Relaxed structures: V2O5

In V2O5, every V atom was replaced by Nb or Ta. Each began in the structure of V2O5, and the atoms and the lattice relaxed within its symmetry.

Nb2O5 (Fdd2), relaxed in PBEsol (doubtful):
{"group": "Fdd2", "cell": {"a": 11.367, "b": 21.773, "c": 5.456}, "sites": [["Nb", "16b", 0.0355, 0.4201, 0.4887], ["O", "8a", 0, 0, 0.8649], ["O", "16b", 0.1011, 0.4313, 0.768], ["O", "16b", 0.1038, 0.1255, 0.0468]]}

Nb2O5 (Fdd2), relaxed in r2SCAN (doubtful: it relaxed to a cell whose proportions differ from the given one's by over 8%):
{"group": "Fdd2", "cell": {"a": 11.505, "b": 21.935, "c": 5.015}, "sites": [["Nb", "16b", 0.0326, 0.0787, 0.0175], ["O", "8a", 0, 0, 0.1637], ["O", "16b", 0.0939, 0.065, 0.7119], ["O", "16b", 0.1075, 0.3782, 0.4528]]}

Ta2O5 (Fdd2), held on the lattice of V2O5, relaxed in PBEsol (doubtful):
{"group": "Fdd2", "cell": {"a": 10.027, "b": 20.047, "c": 5.835}, "sites": [["O", "8a", 0, 0, 0.0894], ["O", "16b", 0.0107, 0.2637, 0.0412], ["O", "16b", 0.0438, 0.126, 0.902], ["Ta", "16b", 0.092, 0.3061, 0.2761]]}

Ta2O5 (Fdd2), held on the lattice of V2O5, relaxed in r2SCAN:
{"group": "Fdd2", "cell": {"a": 10.148, "b": 19.979, "c": 5.524}, "sites": [["O", "8a", 0, 0, 0.9006], ["O", "16b", 0.0129, 0.2354, 0.4714], ["O", "16b", 0.0403, 0.3736, 0.5944], ["Ta", "16b", 0.0928, 0.1942, 0.2199]]}
